Relaxed structures: AlIn3Br12

Biaxial strain was applied to AlIn3Br12 in the (100) plane. Positive strain is tensile. Indices refer to the conventional cell of the ordered crystal (C2). The atoms and the rest of the lattice relaxed, so that the only stress is the imposed one.

AlIn3Br12 (C2), +0.8% biaxial strain in the (100) plane, relaxed in HSE06+D3 (VASP):
{"group": "C2", "cell": {"a": 13.234, "b": 11.689, "c": 6.738, "beta": 100.31}, "sites": [["Al", "2b", 0, 0.6669, 0.5], ["Br", "4c", 0.1121, 0.8138, 0.3751], ["Br", "4c", 0.1127, 0.6721, 0.8432], ["Br", "4c", 0.1134, 0.513, 0.3984], ["Br", "4c", 0.118, 0.1794, 0.3665], ["Br", "4c", 0.1191, 0.325, 0.8665], ["Br", "4c", 0.1202, 0.9969, 0.9011], ["In", "2a", 0, 0.1657, 0], ["In", "2a", 0, 0.828, 0], ["In", "2b", 0, 0.339, 0.5]]}

AlIn3Br12 (C2), +0.8% biaxial strain in the (100) plane, relaxed in rev-vdW-DF2 (VASP):
{"group": "C2", "cell": {"a": 12.775, "b": 11.662, "c": 6.719, "beta": 100.46}, "sites": [["Al", "2b", 0, 0.667, 0.5], ["Br", "4c", 0.1177, 0.817, 0.3797], ["Br", "4c", 0.1178, 0.669, 0.8469], ["Br", "4c", 0.1194, 0.513, 0.3942], ["Br", "4c", 0.1234, 0.175, 0.3719], ["Br", "4c", 0.125, 0.3286, 0.8721], ["Br", "4c", 0.1263, 0.9973, 0.8947], ["In", "2a", 0, 0.1659, 0], ["In", "2a", 0, 0.8288, 0], ["In", "2b", 0, 0.3386, 0.5]]}

AlIn3Br12 (C2), +0.8% biaxial strain in the (100) plane, relaxed in r2SCAN+D3(BJ) (VASP):
{"group": "C2", "cell": {"a": 12.819, "b": 11.625, "c": 6.7, "beta": 100.41}, "sites": [["Al", "2b", 0, 0.6669, 0.5], ["Br", "4c", 0.1161, 0.8159, 0.3776], ["Br", "4c", 0.1164, 0.6702, 0.8458], ["Br", "4c", 0.1177, 0.5127, 0.3959], ["Br", "4c", 0.122, 0.1767, 0.3699], ["Br", "4c", 0.1233, 0.3272, 0.87], ["Br", "4c", 0.1247, 0.9972, 0.8973], ["In", "2a", 0, 0.1659, 0], ["In", "2a", 0, 0.8286, 0], ["In", "2b", 0, 0.3387, 0.5]]}

AlIn3Br12 (C2), +1.6% biaxial strain in the (100) plane, relaxed in HSE06+D3 (VASP):
{"group": "C2", "cell": {"a": 13.177, "b": 11.782, "c": 6.792, "beta": 100.36}, "sites": [["Al", "2b", 0, 0.6669, 0.5], ["Br", "4c", 0.1122, 0.8126, 0.374], ["Br", "4c", 0.1127, 0.6731, 0.842], ["Br", "4c", 0.1137, 0.5131, 0.4008], ["Br", "4c", 0.118, 0.1807, 0.3649], ["Br", "4c", 0.1191, 0.3239, 0.8649], ["Br", "4c", 0.1202, 0.9967, 0.9033], ["In", "2a", 0, 0.1657, 0], ["In", "2a", 0, 0.8278, 0], ["In", "2b", 0, 0.3393, 0.5]]}

AlIn3Br12 (C2), +1.6% biaxial strain in the (100) plane, relaxed in rev-vdW-DF2 (VASP):
{"group": "C2", "cell": {"a": 12.737, "b": 11.754, "c": 6.772, "beta": 100.61}, "sites": [["Al", "2b", 0, 0.667, 0.5], ["Br", "4c", 0.1177, 0.8158, 0.3789], ["Br", "4c", 0.1178, 0.6699, 0.846], ["Br", "4c", 0.1196, 0.5131, 0.3971], ["Br", "4c", 0.1232, 0.1764, 0.3707], ["Br", "4c", 0.1248, 0.3276, 0.8709], ["Br", "4c", 0.1263, 0.9971, 0.8974], ["In", "2a", 0, 0.1658, 0], ["In", "2a", 0, 0.8286, 0], ["In", "2b", 0, 0.3389, 0.5]]}

AlIn3Br12 (C2), +1.6% biaxial strain in the (100) plane, relaxed in r2SCAN+D3(BJ) (VASP):
{"group": "C2", "cell": {"a": 12.786, "b": 11.717, "c": 6.753, "beta": 100.55}, "sites": [["Al", "2b", 0, 0.6669, 0.5], ["Br", "4c", 0.116, 0.8147, 0.3767], ["Br", "4c", 0.1164, 0.6712, 0.8449], ["Br", "4c", 0.1179, 0.5129, 0.3987], ["Br", "4c", 0.1218, 0.1781, 0.3686], ["Br", "4c", 0.1232, 0.3261, 0.8687], ["Br", "4c", 0.1246, 0.997, 0.9], ["In", "2a", 0, 0.1658, 0], ["In", "2a", 0, 0.8284, 0], ["In", "2b", 0, 0.3389, 0.5]]}

AlIn3Br12 (C2), +2.4% biaxial strain in the (100) plane, relaxed in HSE06+D3 (VASP):
{"group": "C2", "cell": {"a": 13.163, "b": 11.874, "c": 6.845, "beta": 100.45}, "sites": [["Al", "2b", 0, 0.6669, 0.5], ["Br", "4c", 0.1121, 0.8114, 0.373], ["Br", "4c", 0.1126, 0.674, 0.841], ["Br", "4c", 0.1137, 0.5133, 0.4033], ["Br", "4c", 0.1177, 0.1821, 0.3633], ["Br", "4c", 0.1188, 0.3228, 0.8634], ["Br", "4c", 0.12, 0.9965, 0.9058], ["In", "2a", 0, 0.1656, 0], ["In", "2a", 0, 0.8276, 0], ["In", "2b", 0, 0.3396, 0.5]]}

AlIn3Br12 (C2), +2.4% biaxial strain in the (100) plane, relaxed in rev-vdW-DF2 (VASP):
{"group": "C2", "cell": {"a": 12.7, "b": 11.847, "c": 6.825, "beta": 100.76}, "sites": [["Al", "2b", 0, 0.667, 0.5], ["Br", "4c", 0.1177, 0.8146, 0.3781], ["Br", "4c", 0.1177, 0.6708, 0.8452], ["Br", "4c", 0.1199, 0.5133, 0.4001], ["Br", "4c", 0.123, 0.1777, 0.3694], ["Br", "4c", 0.1247, 0.3265, 0.8697], ["Br", "4c", 0.1263, 0.9969, 0.9001], ["In", "2a", 0, 0.1658, 0], ["In", "2a", 0, 0.8283, 0], ["In", "2b", 0, 0.3392, 0.5]]}

AlIn3Br12 (C2), +2.4% biaxial strain in the (100) plane, relaxed in r2SCAN+D3(BJ) (VASP):
{"group": "C2", "cell": {"a": 12.753, "b": 11.81, "c": 6.807, "beta": 100.69}, "sites": [["Al", "2b", 0, 0.6669, 0.5], ["Br", "4c", 0.116, 0.8135, 0.376], ["Br", "4c", 0.1163, 0.6722, 0.8441], ["Br", "4c", 0.1181, 0.513, 0.4016], ["Br", "4c", 0.1216, 0.1795, 0.3672], ["Br", "4c", 0.123, 0.3249, 0.8674], ["Br", "4c", 0.1246, 0.9969, 0.9029], ["In", "2a", 0, 0.1657, 0], ["In", "2a", 0, 0.8282, 0], ["In", "2b", 0, 0.3392, 0.5]]}

AlIn3Br12 (C2), +2.4% biaxial strain in the (100) plane, other dimensions held, relaxed in HSE06+D3 (VASP):
{"group": "C2", "cell": {"a": 13.281, "b": 11.874, "c": 6.845, "beta": 100.39}, "sites": [["Al", "2b", 0, 0.6669, 0.5], ["Br", "4c", 0.1112, 0.8112, 0.3726], ["Br", "4c", 0.1117, 0.6742, 0.8406], ["Br", "4c", 0.1126, 0.5133, 0.4031], ["Br", "4c", 0.1169, 0.1823, 0.3629], ["Br", "4c", 0.1179, 0.3226, 0.8629], ["Br", "4c", 0.119, 0.9965, 0.9057], ["In", "2a", 0, 0.1657, 0], ["In", "2a", 0, 0.8276, 0], ["In", "2b", 0, 0.3395, 0.5]]}

AlIn3Br12 (C2), +2.4% biaxial strain in the (100) plane, other dimensions held, relaxed in rev-vdW-DF2 (VASP):
{"group": "C2", "cell": {"a": 12.822, "b": 11.847, "c": 6.825, "beta": 100.57}, "sites": [["Al", "2b", 0, 0.667, 0.5], ["Br", "4c", 0.1167, 0.8143, 0.3773], ["Br", "4c", 0.1169, 0.671, 0.8444], ["Br", "4c", 0.1187, 0.5134, 0.3994], ["Br", "4c", 0.1223, 0.1782, 0.3685], ["Br", "4c", 0.1238, 0.3262, 0.8688], ["Br", "4c", 0.1252, 0.9969, 0.9], ["In", "2a", 0, 0.1658, 0], ["In", "2a", 0, 0.8282, 0], ["In", "2b", 0, 0.3392, 0.5]]}

AlIn3Br12 (C2), +2.4% biaxial strain in the (100) plane, other dimensions held, relaxed in r2SCAN+D3(BJ) (VASP):
{"group": "C2", "cell": {"a": 12.862, "b": 11.81, "c": 6.807, "beta": 100.48}, "sites": [["Al", "2b", 0, 0.6669, 0.5], ["Br", "4c", 0.1152, 0.8133, 0.3751], ["Br", "4c", 0.1155, 0.6723, 0.8432], ["Br", "4c", 0.117, 0.5131, 0.4008], ["Br", "4c", 0.1209, 0.1798, 0.3662], ["Br", "4c", 0.1222, 0.3247, 0.8664], ["Br", "4c", 0.1236, 0.9968, 0.9026], ["In", "2a", 0, 0.1657, 0], ["In", "2a", 0, 0.8281, 0], ["In", "2b", 0, 0.3392, 0.5]]}
